Crystal record: CoPtNi3Cu2Al7 (Amm2)

This crystal was built from Co2Ni3Cu2Al7 (Amm2; itself made from NiAl by substitution) by replacing 50% of the Co by Pt in an ordered pattern.

How was it computed?
PBEsol: plane-wave DFT (VASP), gave the structure
PET-OMat-S: machine-learned potential, relaxed for itself
r2SCAN: meta-GGA DFT (VASP), at the PBEsol geometry

Computing times, on virtual CPUs of a shared AMD EPYC server
Method | k-points | One run
PBEsol (VASP) | 11×7×7 | 24 min on 16 CPUs
r2SCAN (VASP) | 11×7×7 | 50 min on 16 CPUs
PET-OMat-S | n/a | 1 s on 1 CPU
One run is the wall time to compute the 14-atom cell from scratch, at fixed geometry with those k-points, plus any analysis of its bands, orbitals and charges, which differs between methods.

The spins were started parallel, and another order may lie lower.

Where are the atoms?
data_CoPtNi3Cu2Al7
_symmetry_space_group_name_H-M 'Amm2'
_symmetry_Int_Tables_number 38
_cell_length_a 2.939
_cell_length_b 4.103
_cell_length_c 28.789
_cell_angle_alpha 90
_cell_angle_beta 90
_cell_angle_gamma 90
loop_
_atom_site_label
_atom_site_fract_x
_atom_site_fract_y
_atom_site_fract_z
Al1 0.5 0 0.4962
Al2 0.5 0 0.0696
Al3 0.5 0 0.6397
Al4 0.5 0 0.2109
Al5 0.5 0 0.7918
Al6 0.5 0 0.3614
Al7 0.5 0 0.9298
Pt1 0 0 0.7157
Co1 0 0 0.4291
Ni1 0 0 0.9996
Ni2 0 0 0.14
Ni3 0 0 0.8608
Cu1 0 0 0.568
Cu2 0 0 0.2876

What does the calculation predict?
Method | Formation energy (eV/atom) | Spin moment per atom (μB) | Volume per atom (Å³) | Bulk modulus (GPa)
PBEsol | −0.582 | 0.02 | 12.40 | n/a
PET-OMat-S | −0.562 | n/a | 12.73 | 150
r2SCAN | n/a | 0.06 | n/a | n/a

It has no band gap in PBEsol. The force field EAM has no result, as it relaxes the crystal to another structure.

What is known of its stability?
At 0 K, PET-OMat-S finds no imaginary vibration in a supercell of 56 atoms. Its PBEsol energy of mixing from Co2Ni3Cu2Al7 and Pt2Ni3Cu2Al7 in the Amm2 structure is +5 meV/atom.